Relaxed structures: MgYAg6

In MgYAg6, one Y atom in 4 was replaced by Lu, Hf or Ta. All runs used one cell of 32 atoms, in which the atoms and the lattice relaxed.

MgYAg6 (C2/m), relaxed in PBEsol:
{"group": "C2/m", "cell": {"a": 9.341, "b": 4.154, "c": 8.364, "beta": 116.4}, "sites": [["Ag", "4i", 0.0029, 0.5, 0.7409], ["Ag", "4i", 0.2468, 0, 0.8648], ["Ag", "4i", 0.249, 0.5, 0.6175], ["Mg", "2c", 0, 0, 0.5], ["Y", "2a", 0, 0, 0]]}

MgYAg6 (C2/m), relaxed in HSE06:
{"group": "C2/m", "cell": {"a": 9.5, "b": 4.241, "c": 8.509, "beta": 116.39}, "sites": [["Ag", "4i", 0.0041, 0.5, 0.7411], ["Ag", "4i", 0.2469, 0, 0.8635], ["Ag", "4i", 0.2491, 0.5, 0.6164], ["Mg", "2c", 0, 0, 0.5], ["Y", "2a", 0, 0, 0]]}

Lu substituting for Y in MgYAg6 (C2/m), 1 in 4, relaxed in r2SCAN:
{"group": "C2/m", "cell": {"a": 16.868, "b": 8.382, "c": 9.431, "beta": 116.37}, "sites": [["Ag", "4i", 0.0672, 0, 0.755], ["Ag", "4i", 0.0685, 0.5, 0.7539], ["Ag", "4i", 0.13, 0.5, 0.4954], ["Ag", "4i", 0.1304, 0, 0.4983], ["Ag", "4i", 0.1905, 0, 0.2492], ["Ag", "4i", 0.1911, 0.5, 0.2506], ["Ag", "8j", 0.0675, 0.247, 0.2515], ["Ag", "8j", 0.1288, 0.2473, 0.9964], ["Ag", "8j", 0.1919, 0.2502, 0.7519], ["Lu", "2a", 0, 0, 0], ["Mg", "4f", 0.25, 0.25, 0.5], ["Mg", "4i", 0.2491, 0.5, 0.0007], ["Y", "2b", 0, 0.5, 0], ["Y", "4h", 0, 0.25, 0.5]]}

Lu substituting for Y in MgYAg6 (C2/m), 1 in 4, relaxed in PBEsol:
{"group": "C2/m", "cell": {"a": 16.682, "b": 8.279, "c": 9.347, "beta": 116.33}, "sites": [["Ag", "4i", 0.0665, 0, 0.7545], ["Ag", "4i", 0.0675, 0.5, 0.7535], ["Ag", "4i", 0.1297, 0.5, 0.4965], ["Ag", "4i", 0.1301, 0, 0.4988], ["Ag", "4i", 0.1902, 0, 0.2496], ["Ag", "4i", 0.1908, 0.5, 0.2507], ["Ag", "8j", 0.0667, 0.2476, 0.2514], ["Ag", "8j", 0.1287, 0.2476, 0.9973], ["Ag", "8j", 0.1914, 0.2502, 0.752], ["Lu", "2a", 0, 0, 0], ["Mg", "4f", 0.25, 0.25, 0.5], ["Mg", "4i", 0.2493, 0.5, 0.0006], ["Y", "2b", 0, 0.5, 0], ["Y", "4h", 0, 0.25, 0.5]]}

Lu substituting for Y in MgYAg6 (C2/m), 1 in 4, relaxed in HSE06:
{"group": "C2/m", "cell": {"a": 16.989, "b": 8.448, "c": 9.506, "beta": 116.35}, "sites": [["Ag", "4i", 0.0672, 0, 0.7543], ["Ag", "4i", 0.0683, 0.5, 0.7536], ["Ag", "4i", 0.1297, 0.5, 0.4956], ["Ag", "4i", 0.13, 0, 0.4978], ["Ag", "4i", 0.1908, 0, 0.2495], ["Ag", "4i", 0.1911, 0.5, 0.2506], ["Ag", "8j", 0.0675, 0.2477, 0.2518], ["Ag", "8j", 0.1288, 0.2478, 0.9963], ["Ag", "8j", 0.1918, 0.2501, 0.7514], ["Lu", "2a", 0, 0, 0], ["Mg", "4f", 0.25, 0.25, 0.5], ["Mg", "4i", 0.2492, 0.5, 0.0006], ["Y", "2b", 0, 0.5, 0], ["Y", "4h", 0, 0.2499, 0.5]]}

Hf substituting for Y in MgYAg6 (C2/m), 1 in 4, relaxed in r2SCAN:
{"group": "C2/m", "cell": {"a": 16.861, "b": 8.34, "c": 9.407, "beta": 116.5}, "sites": [["Ag", "4i", 0.0649, 0, 0.7568], ["Ag", "4i", 0.0685, 0.5, 0.7547], ["Ag", "4i", 0.13, 0.5, 0.4931], ["Ag", "4i", 0.1308, 0, 0.5022], ["Ag", "4i", 0.1884, 0, 0.2484], ["Ag", "4i", 0.1907, 0.5, 0.2499], ["Ag", "8j", 0.0657, 0.243, 0.2482], ["Ag", "8j", 0.127, 0.2434, 0.9973], ["Ag", "8j", 0.1921, 0.2512, 0.7533], ["Hf", "2a", 0, 0, 0], ["Mg", "4f", 0.25, 0.25, 0.5], ["Mg", "4i", 0.2489, 0.5, 0.0014], ["Y", "2b", 0, 0.5, 0], ["Y", "4h", 0, 0.2504, 0.5]]}

Hf substituting for Y in MgYAg6 (C2/m), 1 in 4, relaxed in PBEsol:
{"group": "C2/m", "cell": {"a": 16.693, "b": 8.251, "c": 9.308, "beta": 116.54}, "sites": [["Ag", "4i", 0.0647, 0, 0.7564], ["Ag", "4i", 0.0676, 0.5, 0.7544], ["Ag", "4i", 0.1297, 0.5, 0.4944], ["Ag", "4i", 0.1303, 0, 0.5022], ["Ag", "4i", 0.1882, 0, 0.2486], ["Ag", "4i", 0.1903, 0.5, 0.2499], ["Ag", "8j", 0.0652, 0.2437, 0.2485], ["Ag", "8j", 0.1268, 0.244, 0.9979], ["Ag", "8j", 0.1916, 0.2511, 0.7531], ["Hf", "2a", 0, 0, 0], ["Mg", "4f", 0.25, 0.25, 0.5], ["Mg", "4i", 0.2489, 0.5, 0.0012], ["Y", "2b", 0, 0.5, 0], ["Y", "4h", 0, 0.2504, 0.5]]}

Hf substituting for Y in MgYAg6 (C2/m), 1 in 4, relaxed in HSE06:
{"group": "C2/m", "cell": {"a": 16.967, "b": 8.403, "c": 9.472, "beta": 116.49}, "sites": [["Ag", "4i", 0.0648, 0, 0.7564], ["Ag", "4i", 0.0684, 0.5, 0.7545], ["Ag", "4i", 0.1297, 0.5, 0.493], ["Ag", "4i", 0.1304, 0, 0.5016], ["Ag", "4i", 0.1883, 0, 0.2483], ["Ag", "4i", 0.1908, 0.5, 0.2498], ["Ag", "8j", 0.0654, 0.2432, 0.2477], ["Ag", "8j", 0.1267, 0.2433, 0.9971], ["Ag", "8j", 0.1921, 0.2511, 0.7533], ["Hf", "2a", 0, 0, 0], ["Mg", "4f", 0.25, 0.25, 0.5], ["Mg", "4i", 0.249, 0.5, 0.0014], ["Y", "2b", 0, 0.5, 0], ["Y", "4h", 0, 0.2503, 0.5]]}

Ta substituting for Y in MgYAg6 (C2/m), 1 in 4, relaxed in r2SCAN:
{"group": "C2/m", "cell": {"a": 16.791, "b": 8.328, "c": 9.384, "beta": 116.42}, "sites": [["Ag", "4i", 0.0631, 0, 0.7573], ["Ag", "4i", 0.0689, 0.5, 0.7558], ["Ag", "4i", 0.1301, 0.5, 0.4908], ["Ag", "4i", 0.1311, 0, 0.5054], ["Ag", "4i", 0.1873, 0, 0.2485], ["Ag", "4i", 0.1905, 0.5, 0.2486], ["Ag", "8j", 0.0651, 0.2398, 0.2462], ["Ag", "8j", 0.1257, 0.2397, 0.9974], ["Ag", "8j", 0.1923, 0.2523, 0.754], ["Mg", "4f", 0.25, 0.25, 0.5], ["Mg", "4i", 0.2485, 0.5, 0.0023], ["Ta", "2a", 0, 0, 0], ["Y", "2b", 0, 0.5, 0], ["Y", "4h", 0, 0.2511, 0.5]]}

Ta substituting for Y in MgYAg6 (C2/m), 1 in 4, relaxed in PBEsol:
{"group": "C2/m", "cell": {"a": 16.623, "b": 8.244, "c": 9.285, "beta": 116.49}, "sites": [["Ag", "4i", 0.0629, 0, 0.7567], ["Ag", "4i", 0.068, 0.5, 0.7553], ["Ag", "4i", 0.1297, 0.5, 0.4922], ["Ag", "4i", 0.1305, 0, 0.5051], ["Ag", "4i", 0.187, 0, 0.2485], ["Ag", "4i", 0.1901, 0.5, 0.2489], ["Ag", "8j", 0.0647, 0.2408, 0.2464], ["Ag", "8j", 0.1255, 0.2405, 0.9978], ["Ag", "8j", 0.1919, 0.2522, 0.7538], ["Mg", "4f", 0.25, 0.25, 0.5], ["Mg", "4i", 0.2486, 0.5, 0.0021], ["Ta", "2a", 0, 0, 0], ["Y", "2b", 0, 0.5, 0], ["Y", "4h", 0, 0.2511, 0.5]]}

Ta substituting for Y in MgYAg6 (C2/m), 1 in 4, relaxed in HSE06:
{"group": "C2/m", "cell": {"a": 16.889, "b": 8.378, "c": 9.452, "beta": 116.36}, "sites": [["Ag", "4i", 0.0628, 0, 0.7572], ["Ag", "4i", 0.0689, 0.5, 0.7557], ["Ag", "4i", 0.1299, 0.5, 0.4905], ["Ag", "4i", 0.1307, 0, 0.5047], ["Ag", "4i", 0.1869, 0, 0.248], ["Ag", "4i", 0.1906, 0.5, 0.2485], ["Ag", "8j", 0.0647, 0.2398, 0.2453], ["Ag", "8j", 0.1253, 0.2392, 0.9973], ["Ag", "8j", 0.1922, 0.2522, 0.7538], ["Mg", "4f", 0.25, 0.25, 0.5], ["Mg", "4i", 0.2486, 0.5, 0.0022], ["Ta", "2a", 0, 0, 0], ["Y", "2b", 0, 0.5, 0], ["Y", "4h", 0, 0.251, 0.5]]}
